Relaxed structures: Sr2TiRuO6

In Sr2TiRuO6, every Sr atom was replaced by Ca, Ba or Pb. Each began in the structure of Sr2TiRuO6, and the atoms and the lattice relaxed within its symmetry.

Ca2TiRuO6 (P4/mmm), held on the lattice of Sr2TiRuO6, spin-polarized, relaxed in PBE (VASP):
{"group": "P4/mmm", "cell": {"a": 3.931, "c": 7.948}, "sites": [["Ca", "2h", 0.5, 0.5, 0.2401], ["O", "2e", 0, 0.5, 0.5], ["O", "2f", 0, 0.5, 0], ["O", "2g", 0, 0, 0.2454], ["Ru", "1b", 0, 0, 0.5], ["Ti", "1a", 0, 0, 0]]}
